Relaxed structures: MgCdZn2O4

Biaxial strain was applied to MgCdZn2O4 in the (001) plane. Positive strain is tensile. The atoms and the rest of the lattice relaxed, so that the only stress is the imposed one.

MgCdZn2O4 (I-4m2), relaxed in LDA (SIESTA):
{"group": "I-4m2", "cell": {"a": 4.359, "c": 8.579}, "sites": [["Cd", "2c", 0, 0.5, 0.25], ["Mg", "2a", 0, 0, 0], ["O", "4e", 0, 0, 0.2501], ["O", "4f", 0, 0.5, 0.5164], ["Zn", "2b", 0, 0, 0.5], ["Zn", "2d", 0, 0.5, 0.75]]}

MgCdZn2O4 (I-4m2), +1% biaxial strain in the (001) plane, relaxed in r2SCAN (VASP):
{"group": "I-4m2", "cell": {"a": 4.481, "c": 8.59}, "sites": [["Cd", "2c", 0, 0.5, 0.25], ["Mg", "2a", 0, 0, 0], ["O", "4e", 0, 0, 0.2483], ["O", "4f", 0, 0.5, 0.5167], ["Zn", "2b", 0, 0, 0.5], ["Zn", "2d", 0, 0.5, 0.75]]}

MgCdZn2O4 (I-4m2), +1% biaxial strain in the (001) plane, relaxed in PBEsol (Quantum ESPRESSO):
{"group": "I-4m2", "cell": {"a": 4.472, "c": 8.576}, "sites": [["Cd", "2c", 0, 0.5, 0.25], ["Mg", "2a", 0, 0, 0], ["O", "4e", 0, 0, 0.2501], ["O", "4f", 0, 0.5, 0.5167], ["Zn", "2b", 0, 0, 0.5], ["Zn", "2d", 0, 0.5, 0.75]]}

MgCdZn2O4 (I-4m2), +1% biaxial strain in the (001) plane, relaxed in LDA (SIESTA):
{"group": "I-4m2", "cell": {"a": 4.403, "c": 8.507}, "sites": [["Cd", "2c", 0, 0.5, 0.25], ["Mg", "2a", 0, 0, 0], ["O", "4e", 0, 0, 0.2508], ["O", "4f", 0, 0.5, 0.5164], ["Zn", "2b", 0, 0, 0.5], ["Zn", "2d", 0, 0.5, 0.75]]}

MgCdZn2O4 (I-4m2), +2% biaxial strain in the (001) plane, relaxed in r2SCAN (VASP):
{"group": "I-4m2", "cell": {"a": 4.526, "c": 8.514}, "sites": [["Cd", "2c", 0, 0.5, 0.25], ["Mg", "2a", 0, 0, 0], ["O", "4e", 0, 0, 0.2492], ["O", "4f", 0, 0.5, 0.5167], ["Zn", "2b", 0, 0, 0.5], ["Zn", "2d", 0, 0.5, 0.75]]}

MgCdZn2O4 (I-4m2), +2% biaxial strain in the (001) plane, relaxed in PBEsol (Quantum ESPRESSO):
{"group": "I-4m2", "cell": {"a": 4.516, "c": 8.5}, "sites": [["Cd", "2c", 0, 0.5, 0.25], ["Mg", "2a", 0, 0, 0], ["O", "4e", 0, 0, 0.2509], ["O", "4f", 0, 0.5, 0.5167], ["Zn", "2b", 0, 0, 0.5], ["Zn", "2d", 0, 0.5, 0.75]]}

MgCdZn2O4 (I-4m2), +2% biaxial strain in the (001) plane, relaxed in LDA (SIESTA):
{"group": "I-4m2", "cell": {"a": 4.446, "c": 8.439}, "sites": [["Cd", "2c", 0, 0.5, 0.25], ["Mg", "2a", 0, 0, 0], ["O", "4e", 0, 0, 0.2514], ["O", "4f", 0, 0.5, 0.5163], ["Zn", "2b", 0, 0, 0.5], ["Zn", "2d", 0, 0.5, 0.75]]}

MgCdZn2O4 (I-4m2), +3% biaxial strain in the (001) plane, relaxed in r2SCAN (VASP):
{"group": "I-4m2", "cell": {"a": 4.57, "c": 8.444}, "sites": [["Cd", "2c", 0, 0.5, 0.25], ["Mg", "2a", 0, 0, 0], ["O", "4e", 0, 0, 0.25], ["O", "4f", 0, 0.5, 0.5168], ["Zn", "2b", 0, 0, 0.5], ["Zn", "2d", 0, 0.5, 0.75]]}

MgCdZn2O4 (I-4m2), +3% biaxial strain in the (001) plane, relaxed in PBEsol (Quantum ESPRESSO):
{"group": "I-4m2", "cell": {"a": 4.561, "c": 8.427}, "sites": [["Cd", "2c", 0, 0.5, 0.25], ["Mg", "2a", 0, 0, 0], ["O", "4e", 0, 0, 0.2516], ["O", "4f", 0, 0.5, 0.5167], ["Zn", "2b", 0, 0, 0.5], ["Zn", "2d", 0, 0.5, 0.75]]}

MgCdZn2O4 (I-4m2), +3% biaxial strain in the (001) plane, relaxed in LDA (SIESTA):
{"group": "I-4m2", "cell": {"a": 4.49, "c": 8.376}, "sites": [["Cd", "2c", 0, 0.5, 0.25], ["Mg", "2a", 0, 0, 0], ["O", "4e", 0, 0, 0.252], ["O", "4f", 0, 0.5, 0.5163], ["Zn", "2b", 0, 0, 0.5], ["Zn", "2d", 0, 0.5, 0.75]]}

MgCdZn2O4 (I-4m2), +3% biaxial strain in the (001) plane, other dimensions held, relaxed in r2SCAN (VASP):
{"group": "I-4m2", "cell": {"a": 4.57, "c": 8.672}, "sites": [["Cd", "2c", 0, 0.5, 0.25], ["Mg", "2a", 0, 0, 0], ["O", "4e", 0, 0, 0.2492], ["O", "4f", 0, 0.5, 0.5171], ["Zn", "2b", 0, 0, 0.5], ["Zn", "2d", 0, 0.5, 0.75]]}

MgCdZn2O4 (I-4m2), +3% biaxial strain in the (001) plane, other dimensions held, relaxed in PBEsol (Quantum ESPRESSO):
{"group": "I-4m2", "cell": {"a": 4.561, "c": 8.659}, "sites": [["Cd", "2c", 0, 0.5, 0.25], ["Mg", "2a", 0, 0, 0], ["O", "4e", 0, 0, 0.2513], ["O", "4f", 0, 0.5, 0.5171], ["Zn", "2b", 0, 0, 0.5], ["Zn", "2d", 0, 0.5, 0.75]]}

MgCdZn2O4 (I-4m2), +3% biaxial strain in the (001) plane, other dimensions held, relaxed in LDA (SIESTA):
{"group": "I-4m2", "cell": {"a": 4.49, "c": 8.578}, "sites": [["Cd", "2c", 0, 0.5, 0.25], ["Mg", "2a", 0, 0, 0], ["O", "4e", 0, 0, 0.252], ["O", "4f", 0, 0.5, 0.5166], ["Zn", "2b", 0, 0, 0.5], ["Zn", "2d", 0, 0.5, 0.75]]}
